Relaxed structures: Y5ScN6

Films of Y5ScN6 with (010) faces were cut to different thicknesses. Each has the bulk's composition, and bare surfaces. Indices refer to the conventional cell of the ordered crystal (C2/m). On the cubic axes of the simpler crystal in which Sc and Y aren't told apart, (010) is of the type {110}. The in-plane lattice was held at the bulk's, and all atoms relaxed.

Y5ScN6 (C2/m), relaxed in r2SCAN+rVV10:
{"group": "C2/m", "cell": {"a": 5.91, "b": 10.236, "c": 5.906, "beta": 109.47}, "sites": [["N", "4i", 0.2432, 0.5, 0.2549], ["N", "8j", 0.2443, 0.3375, 0.7455], ["Sc", "2d", 0, 0.5, 0.5], ["Y", "2a", 0, 0, 0], ["Y", "4g", 0, 0.3349, 0], ["Y", "4h", 0, 0.1669, 0.5]]}

The (010) surface of Y5ScN6 (C2/m), 5.1 Å film, relaxed in r2SCAN:
12
Lattice="5.9198 -0.0001 0 -1.9745 5.5847 0 0 0 16.3961" pbc="T T F"
Y 0 0 6.581
Y 1.973 2.792 6.581
N 3.91 1.346 6.663
N 0.035 4.239 6.663
Sc 2.96 0 8.198
N 1.012 1.378 8.198
Y -0.987 2.792 8.198
N 2.934 4.207 8.198
N 3.91 1.346 9.733
N 0.035 4.239 9.733
Y 0 0 9.815
Y 1.973 2.792 9.815

The (010) surface of Y5ScN6 (C2/m), 5.1 Å film, relaxed in PBEsol:
12
Lattice="5.8732 0 0 -1.9588 5.5406 0 0 0 16.3961" pbc="T T F"
Y 0 0 6.586
Y 1.957 2.77 6.586
N 3.878 1.332 6.676
N 0.037 4.208 6.676
Sc 2.937 0 8.198
N 1.003 1.368 8.198
Y -0.979 2.77 8.198
N 2.912 4.173 8.198
N 3.878 1.332 9.72
N 0.037 4.208 9.72
Y 0 0 9.81
Y 1.957 2.77 9.81

The (010) surface of Y5ScN6 (C2/m), 5.1 Å film, relaxed in r2SCAN+rVV10:
12
Lattice="5.9062 -0.0001 0 -1.97 5.5718 0 0 0 16.3961" pbc="T T F"
Y 0 0 6.58
Y 1.968 2.786 6.58
N 3.901 1.342 6.665
N 0.035 4.229 6.665
Sc 2.953 0 8.198
N 1.01 1.374 8.198
Y -0.985 2.786 8.198
N 2.926 4.197 8.198
N 3.901 1.342 9.731
N 0.035 4.229 9.731
Y 0 0 9.816
Y 1.968 2.786 9.816

The (010) surface of Y5ScN6 (C2/m), 15.3 Å film, relaxed in r2SCAN:
36
Lattice="5.9198 -0.0001 0 -1.9745 5.5847 0 0 0 26.5749" pbc="T T F"
Y 0 0 6.549
Y 1.973 2.792 6.556
N 3.905 1.345 6.671
N 0.04 4.24 6.671
Sc 2.96 0 8.002
N 1.014 1.371 8.027
N 2.932 4.213 8.027
Y -0.987 2.792 8.101
Y 0 0 9.883
N 3.952 1.387 9.896
Y 1.973 2.792 9.908
N -0.007 4.198 9.896
Y 2.96 0 11.558
N 1.002 1.419 11.588
Y -0.987 2.792 11.58
N 2.944 4.166 11.588
Y 0 0 13.287
N 3.891 1.438 13.287
Sc 1.973 2.792 13.287
N 0.055 4.146 13.287
Y 2.96 0 15.017
N 1.002 1.419 14.987
Y -0.987 2.792 14.995
N 2.944 4.166 14.987
Y 0 0 16.692
N 3.952 1.387 16.679
Y 1.973 2.792 16.667
N -0.007 4.198 16.679
N 1.014 1.371 18.548
Y -0.987 2.792 18.474
N 2.932 4.213 18.548
Sc 2.96 0 18.573
N 3.905 1.345 19.904
N 0.04 4.24 19.904
Y 0 0 20.026
Y 1.973 2.792 20.019

The (010) surface of Y5ScN6 (C2/m), 15.3 Å film, relaxed in PBEsol:
36
Lattice="5.8732 0 0 -1.9588 5.5406 0 0 0 26.5749" pbc="T T F"
Y 0 0 6.599
Y 1.957 2.77 6.605
N 3.874 1.333 6.725
N 0.04 4.207 6.725
Sc 2.937 0 8.069
N 1.006 1.36 8.072
Y -0.979 2.77 8.15
N 2.908 4.18 8.072
Y 0 0 9.911
N 3.917 1.373 9.919
Y 1.957 2.77 9.93
N -0.003 4.167 9.919
Y 2.937 0 11.576
N 0.994 1.408 11.602
Y -0.979 2.77 11.594
N 2.92 4.132 11.602
Y 0 0 13.287
N 3.862 1.425 13.287
Sc 1.957 2.77 13.287
N 0.052 4.115 13.287
Y 2.937 0 14.998
N 0.994 1.408 14.973
Y -0.979 2.77 14.981
N 2.92 4.132 14.973
Y 1.957 2.77 16.644
Y 0 0 16.663
N 3.917 1.373 16.656
N -0.003 4.167 16.656
Y -0.979 2.77 18.425
Sc 2.937 0 18.506
N 1.006 1.36 18.503
N 2.908 4.18 18.503
N 3.874 1.333 19.85
N 0.04 4.207 19.85
Y 0 0 19.976
Y 1.957 2.77 19.97

The (010) surface of Y5ScN6 (C2/m), 15.3 Å film, relaxed in r2SCAN+rVV10:
36
Lattice="5.9062 -0.0001 0 -1.97 5.5718 0 0 0 26.5749" pbc="T T F"
Y 0 0 6.559
Y 1.968 2.786 6.566
N 3.897 1.342 6.685
N 0.04 4.23 6.685
Sc 2.953 0 8.023
N 1.012 1.368 8.043
N 2.924 4.204 8.043
Y -0.985 2.786 8.115
Y 0 0 9.89
N 3.941 1.382 9.901
Y 1.968 2.786 9.912
N -0.005 4.19 9.901
Y 2.953 0 11.563
N 0.999 1.416 11.594
Y -0.985 2.786 11.584
N 2.937 4.156 11.594
Y 0 0 13.287
N 3.882 1.435 13.287
Sc 1.968 2.786 13.287
N 0.054 4.137 13.287
Y 2.953 0 15.012
N 0.999 1.416 14.981
Y -0.985 2.786 14.991
N 2.937 4.156 14.981
Y 0 0 16.685
N 3.941 1.382 16.674
Y 1.968 2.786 16.663
N -0.005 4.19 16.674
N 1.012 1.368 18.532
Y -0.985 2.786 18.46
N 2.924 4.204 18.532
Sc 2.953 0 18.552
N 3.897 1.342 19.89
N 0.04 4.23 19.89
Y 0 0 20.016
Y 1.968 2.786 20.009
